La6Ag2SiGeS14 (P3)

La6Ag2SiGeS14 was built from La3AgSiS7 (P63) by replacing 50% of the Si by Ge in an ordered pattern.

Method
The geometry is from r2SCAN (VASP, 500 eV cutoff) under symmetry constraints. Single-point runs followed with the hybrid HSE06@PBE (GPAW). Values from PBEsol (VASP) follow a separate relaxation.

Computing times, on virtual CPUs of a shared Intel Xeon server
Method | k-points | One run
r2SCAN (VASP) | 4×3×3 | not given
PBEsol (VASP) | 4×3×3 | not given
SCAN (VASP) | 4×3×3 | not given
HSE06@PBE (GPAW) | 2×2×2 | 5.1 min on 8 CPUs
One run is the wall time to compute the 24-atom cell from scratch, at fixed geometry with those k-points, plus any analysis of its bands, orbitals and charges, which differs between methods.

The formation energy's elemental references include the S8 molecule.

Properties
Property | r2SCAN | HSE06@PBE | PBEsol
Band gap (eV) | 2.28 | 3.08 | 1.82
Formation energy (eV/atom) | −1.830 | n/a | −1.619
Volume per atom (Å³) | 23.21 | n/a | 22.22
Harmonic-mean electron mass (m_e) | 1.019 | n/a | 0.949

In r2SCAN the gap is indirect; the valence edge is mainly S p; the conduction edge is mainly La d. r2SCAN in the program GPAW has no result, as it didn't converge within the allowed steps.

Stability
At 0 K, the machine-learned potential PET-MAD-S 1.6+D3(BJ) finds no imaginary vibration in a supercell of 48 atoms.

Structure
data_La6Ag2SiGeS14
_symmetry_space_group_name_H-M 'P3'
_symmetry_Int_Tables_number 143
_cell_length_a 10.49
_cell_length_b 10.49
_cell_length_c 5.845
_cell_angle_alpha 90
_cell_angle_beta 90
_cell_angle_gamma 120
loop_
_atom_site_label
_atom_site_fract_x
_atom_site_fract_y
_atom_site_fract_z
Ge1 0.3333 0.6667 0.7021
Si1 0.6667 0.3333 0.2058
S1 0.3333 0.6667 0.3289
S2 0.6667 0.3333 0.8458
S3 0.5268 0.1192 0.3464
S4 0.1111 0.5894 0.8522
S5 0.0893 0.2646 0.6024
S6 0.2638 0.1748 0.1029
Ag1 0 0 0.077
Ag2 0 0 0.577
La1 0.122 0.3584 0.1161
La2 0.3602 0.2366 0.6165